Relaxed structures: YCuSi

Hydrostatic pressure was applied to YCuSi. The atoms and the lattice relaxed at each pressure.

YCuSi (P4/nmm), relaxed in AM05 (VASP):
{"group": "P4/nmm", "origin": 2, "cell": {"a": 4.039, "c": 6.552}, "sites": [["Cu", "2a", 0.25, 0.75, 0], ["Si", "2c", 0.25, 0.25, 0.2178], ["Y", "2c", 0.25, 0.25, 0.681]]}

YCuSi (P4/nmm), relaxed in TM (VASP):
{"group": "P4/nmm", "origin": 2, "cell": {"a": 4.039, "c": 6.578}, "sites": [["Cu", "2a", 0.25, 0.75, 0], ["Si", "2c", 0.25, 0.25, 0.2174], ["Y", "2c", 0.25, 0.25, 0.68]]}

YCuSi (P4/nmm), relaxed in optB88-vdW (SIESTA):
{"group": "P4/nmm", "origin": 2, "cell": {"a": 4.094, "c": 6.618}, "sites": [["Cu", "2a", 0.25, 0.75, 0], ["Si", "2c", 0.25, 0.25, 0.2232], ["Y", "2c", 0.25, 0.25, 0.6827]]}

YCuSi (P4/nmm), at 1.5 GPa, relaxed in r2SCAN (VASP):
{"group": "P4/nmm", "origin": 2, "cell": {"a": 4.066, "c": 6.557}, "sites": [["Cu", "2a", 0.25, 0.75, 0], ["Si", "2c", 0.25, 0.25, 0.2187], ["Y", "2c", 0.25, 0.25, 0.6831]]}

YCuSi (P4/nmm), at 1.5 GPa, relaxed in PBEsol (GPAW):
{"group": "P4/nmm", "origin": 2, "cell": {"a": 4.027, "c": 6.522}, "sites": [["Cu", "2a", 0.25, 0.75, 0], ["Si", "2c", 0.25, 0.25, 0.2199], ["Y", "2c", 0.25, 0.25, 0.6805]]}

YCuSi (P4/nmm), at 1.5 GPa, relaxed in AM05 (VASP):
{"group": "P4/nmm", "origin": 2, "cell": {"a": 4.019, "c": 6.524}, "sites": [["Cu", "2a", 0.25, 0.75, 0], ["Si", "2c", 0.25, 0.25, 0.2183], ["Y", "2c", 0.25, 0.25, 0.68]]}

YCuSi (P4/nmm), at 1.5 GPa, relaxed in TM (VASP):
{"group": "P4/nmm", "origin": 2, "cell": {"a": 4.024, "c": 6.537}, "sites": [["Cu", "2a", 0.25, 0.75, 0], ["Si", "2c", 0.25, 0.25, 0.2177], ["Y", "2c", 0.25, 0.25, 0.6793]]}

YCuSi (P4/nmm), at 1.5 GPa, relaxed in optB88-vdW (SIESTA):
{"group": "P4/nmm", "origin": 2, "cell": {"a": 4.073, "c": 6.587}, "sites": [["Cu", "2a", 0.25, 0.75, 0], ["Si", "2c", 0.25, 0.25, 0.2236], ["Y", "2c", 0.25, 0.25, 0.6817]]}

YCuSi (P4/nmm), at 3 GPa, relaxed in r2SCAN (VASP):
{"group": "P4/nmm", "origin": 2, "cell": {"a": 4.047, "c": 6.529}, "sites": [["Cu", "2a", 0.25, 0.75, 0], ["Si", "2c", 0.25, 0.25, 0.219], ["Y", "2c", 0.25, 0.25, 0.6821]]}

YCuSi (P4/nmm), at 3 GPa, relaxed in PBEsol (GPAW):
{"group": "P4/nmm", "origin": 2, "cell": {"a": 4.008, "c": 6.497}, "sites": [["Cu", "2a", 0.25, 0.75, 0], ["Si", "2c", 0.25, 0.25, 0.2203], ["Y", "2c", 0.25, 0.25, 0.6795]]}

YCuSi (P4/nmm), at 3 GPa, relaxed in AM05 (VASP):
{"group": "P4/nmm", "origin": 2, "cell": {"a": 4.0, "c": 6.499}, "sites": [["Cu", "2a", 0.25, 0.75, 0], ["Si", "2c", 0.25, 0.25, 0.2186], ["Y", "2c", 0.25, 0.25, 0.679]]}

YCuSi (P4/nmm), at 3 GPa, relaxed in TM (VASP):
{"group": "P4/nmm", "origin": 2, "cell": {"a": 4.007, "c": 6.513}, "sites": [["Cu", "2a", 0.25, 0.75, 0], ["Si", "2c", 0.25, 0.25, 0.218], ["Y", "2c", 0.25, 0.25, 0.6784]]}

YCuSi (P4/nmm), at 3 GPa, relaxed in optB88-vdW (SIESTA):
{"group": "P4/nmm", "origin": 2, "cell": {"a": 4.054, "c": 6.559}, "sites": [["Cu", "2a", 0.25, 0.75, 0], ["Si", "2c", 0.25, 0.25, 0.224], ["Y", "2c", 0.25, 0.25, 0.6808]]}

YCuSi (P4/nmm), at 6 GPa, relaxed in r2SCAN (VASP):
{"group": "P4/nmm", "origin": 2, "cell": {"a": 4.011, "c": 6.479}, "sites": [["Cu", "2a", 0.25, 0.75, 0], ["Si", "2c", 0.25, 0.25, 0.2195], ["Y", "2c", 0.25, 0.25, 0.6804]]}

YCuSi (P4/nmm), at 6 GPa, relaxed in PBEsol (GPAW):
{"group": "P4/nmm", "origin": 2, "cell": {"a": 3.972, "c": 6.453}, "sites": [["Cu", "2a", 0.25, 0.75, 0], ["Si", "2c", 0.25, 0.25, 0.2208], ["Y", "2c", 0.25, 0.25, 0.6778]]}

YCuSi (P4/nmm), at 6 GPa, relaxed in AM05 (VASP):
{"group": "P4/nmm", "origin": 2, "cell": {"a": 3.964, "c": 6.455}, "sites": [["Cu", "2a", 0.25, 0.75, 0], ["Si", "2c", 0.25, 0.25, 0.2193], ["Y", "2c", 0.25, 0.25, 0.6772]]}

YCuSi (P4/nmm), at 6 GPa, relaxed in TM (VASP):
{"group": "P4/nmm", "origin": 2, "cell": {"a": 3.97, "c": 6.478}, "sites": [["Cu", "2a", 0.25, 0.75, 0], ["Si", "2c", 0.25, 0.25, 0.2186], ["Y", "2c", 0.25, 0.25, 0.6766]]}

YCuSi (P4/nmm), at 6 GPa, relaxed in optB88-vdW (SIESTA):
{"group": "P4/nmm", "origin": 2, "cell": {"a": 4.015, "c": 6.509}, "sites": [["Cu", "2a", 0.25, 0.75, 0], ["Si", "2c", 0.25, 0.25, 0.2243], ["Y", "2c", 0.25, 0.25, 0.6788]]}
